Computed properties of CdInGaTe4 (I-4)

CdInGaTe4 was modelled from CdIn2Te4 (I-4) by replacing 50% of the In by Ga in an ordered pattern.

How was it computed?
The geometry is from PBEsol (VASP, 450 eV cutoff) under symmetry constraints. Single-point runs followed with the hybrid HSE06@PBE (GPAW). Values from the machine-learned potential PET-OMAD-S follow a separate relaxation.

Computing times, on virtual CPUs of a shared server
Method | k-points | One run
PBEsol (VASP) | 6×6×6 | not given
r2SCAN+rVV10 (VASP) | 6×6×6 | not given
HSE06@PBE (GPAW) | 3×3×3 | 2.2 min on 2 CPUs
PET-OMAD-S | n/a | under 1 s on 1 CPU
One run is the wall time to compute the 7-atom cell from scratch, at fixed geometry with those k-points, plus any analysis of its bands, orbitals and charges, which differs between methods.

Spin-orbit coupling is left out of the properties listed below, though the crystal holds Te. The thermal expansion is from quasi-harmonic theory to first order, for the perfect crystal. Against 85 measured crystals, PBEsol's mean coefficient was typically 8% off in insulators and 12% in metals, mostly too low, and one time in ten a quarter off or more. The phonons were computed in supercells, with k-meshes of their own. The learned potential's expansion is only a rough guide: typically 10% off PBEsol's, and at times a third or more.

Where are the atoms?
The crystal is tetragonal, I-4 (No. 82), with a = 6.124 Å, c = 12.184 Å. Its sites are Cd 2a (0, 0, 0); Ga 2b (0, 0, 1/2); In 2d (1/2, 0, 1/4); Te 8g (0.205, 0.267, 0.3655).

What does the calculation predict?
Property | Method and value
Band gap (eV) | PBEsol gives 0.91, HSE06@PBE gives 1.62
Formation energy (eV/atom) | PBEsol gives −0.324, PET-OMAD-S gives −0.326
Volume per atom (Å³) | PBEsol gives 32.64, PET-OMAD-S gives 32.59
Mean linear thermal expansion coefficient at 300 K (10⁻⁶/K) | PBEsol gives 9.61, PET-OMAD-S gives 6.88

In PBEsol the gap is direct; the valence edge is mainly Te p; the conduction edge is mainly Te s and Te p.

What is known of its stability?
At 0 K, PBEsol finds no imaginary vibration at the zone centre. Its PBEsol energy of mixing from CdIn2Te4 and CdGa2Te4 in the I-4 structure is −4 meV/atom.